Computed properties of CaAlAsO (P63mc)

The starting structure is a calculated one from the Alexandria database (agm005191780).

How was it computed?
r2SCAN: meta-GGA DFT (VASP), gave the structure
HSE06: hybrid DFT (VASP), at the r2SCAN geometry

Computing times, on virtual CPUs of a shared Intel Xeon server
Method | k-points | One run
r2SCAN (VASP) | 8×8×2 | 2.6 min on 1 CPU
mBJ (VASP) | 8×8×2 | 2.5 min on 1 CPU
HSE06 (VASP) | 4×4×1 | 2.2 min on 1 CPU
N12-SX (VASP) | 4×4×1 | 2.4 min on 1 CPU
HSE06+BSE (VASP) | 11×11×3 | 33 min on 16 CPUs
One run is the wall time to compute the 8-atom cell from scratch, at fixed geometry with those k-points, plus any analysis of its bands, orbitals and charges, which differs between methods. The time of a method with +BSE in its name includes its semilocal bands and screening, but not the run whose gap it borrows.

For the thermal conductivity, force constants were fitted to randomly displaced supercells, with k-meshes of their own, for the phonons' Boltzmann equation with three-phonon, four-phonon and isotope scattering. The crystal is perfect, ordered and at its 0 K volume, and conduction and scattering by electrons are left out. With r2SCAN or PBEsol, half of about 90 measured crystals came within a fifth and nine in ten within a factor of 2, not counting the softest and most anharmonic, for which no value is given. Where no program gave Born charges under r2SCAN, PBEsol's were used, which in eleven tests changed a value by up to 4%. A learned potential lacks long-range dipole forces, and is typically 10 to 25% from DFT.

Where are the atoms?
The crystal is hexagonal (P63mc). Its primitive cell in POSCAR format:
CaAlAsO
1.0
3.8998 0 0
-1.9499 3.3774 0
0 0 11.3029
O Al Ca As
2 2 2 2
Direct
0 0 0.0641
0 0 0.5641
0 0 0.2192
0 0 0.7192
0.3333 0.6667 0.999
0.6667 0.3333 0.499
0.3333 0.6667 0.3019
0.6667 0.3333 0.8019

What is known of its stability?
At 0 K, r2SCAN finds no imaginary vibration at the zone centre.

What does the calculation predict?
Property | Method and value
Band gap (eV) | r2SCAN gives 2.53, HSE06 gives 2.90
Formation energy (eV/atom) | r2SCAN gives −2.095
Volume per atom (Å³) | r2SCAN gives 18.61
Mean lattice thermal conductivity at 300 K (W/(m K)) | r2SCAN gives 9.63

In r2SCAN the gap is indirect; the valence edge is mainly As p. Excitons were added by the Bethe-Salpeter equation (HSE06+BSE, in VASP), on r2SCAN bands moved rigidly to the gap of HSE06. The equation's k-mesh and limited bands can put its refractive index 5% off, or 10% near the absorption edge. HSE06's gap is often 1 to 3 eV too narrow in a wide-gap crystal, and about 1 eV in a thin film, which puts the excitons too low by as much, and an index up to 15% too high. In HSE06+BSE, the mean refractive index at 589 nm is 2.77.